Crystal record: VCo3Zn2 (P4/mmm)

VCo3Zn2 was modelled from VCo3Ga2 (P4/mmm) by replacing Ga by Zn.

Method
Our DFT code relaxed the cell in r2SCAN, with our DFT code's soft PAW datasets, plane waves to 500 eV, Gaussian smearing of 0.1 eV. That geometry also served for PBEsol+SOC (VASP). A copy was also relaxed with the hybrid HSE06 (our DFT code) and PBEsol (our DFT code).

Computing times, on virtual CPUs of a shared AMD EPYC server
Method | k-points | One run
r2SCAN (our DFT code) | 14×14×4 | 48 s on 1 CPU
r2SCAN (VASP) | 14×14×4 | not given
PBEsol (our DFT code) | 14×14×4 | 26 s on 1 CPU
PBEsol+SOC (VASP) | 14×14×4 | not given
MS2 (VASP) | 14×14×4 | not given
HSEsol (our DFT code) | 11×11×3 | 44 s on 4 CPUs
HSE06 (our DFT code) | 11×11×3 | 29 s on 4 CPUs
One run is the wall time to compute the 6-atom cell from scratch, at fixed geometry with those k-points, plus any analysis of its bands, orbitals and charges, which differs between methods.

The properties listed below are for a state with no moment on Co. HSE06 tends to make a metal's bands too wide and its moments too large, so a GGA is often nearer to measurement. The density of states is a broadened average over interpolated bands, and can be 20% or more from the value at the Fermi level itself.

Structure
The crystal is tetragonal (P4/mmm). Its primitive cell in JSON:
{"lattice_angstrom": [[2.8701, 0.0, 0.0], [0.0, 2.8701, 0.0], [0.0, 0.0, 8.3202]], "species": ["V", "Co", "Co", "Co", "Zn", "Zn"], "fractional": [[0.0, 0.0, 0.0], [0.5, 0.5, 0.5], [0.5, 0.5, 0.1562], [0.5, 0.5, 0.8438], [0.0, 0.0, 0.3353], [0.0, 0.0, 0.6647]]}

Stability
At 0 K, r2SCAN finds no imaginary vibration at the zone centre.

Properties
Formation energy (eV/atom): r2SCAN gives −0.005, HSE06 gives 0.212, PBEsol gives −0.127
Volume per atom (Å³): r2SCAN gives 11.42, HSE06 gives 11.45, PBEsol gives 11.31
Bulk modulus (GPa): HSE06 gives 195, PBEsol gives 205
Density of states at E_F (states/eV per atom): r2SCAN gives 0.51, HSE06 gives 0.31, PBEsol gives 0.64, PBEsol+SOC gives 0.65
Shear modulus (GPa): PBEsol gives 84
Debye temperature from elasticity (K): PBEsol gives 461

It has no band gap in r2SCAN, and the states at the Fermi level are mainly Co d. It has none in HSEsol or HSE06 either. The machine-learned potential SevenNet-0 has no result, as it relaxes the parent to another structure.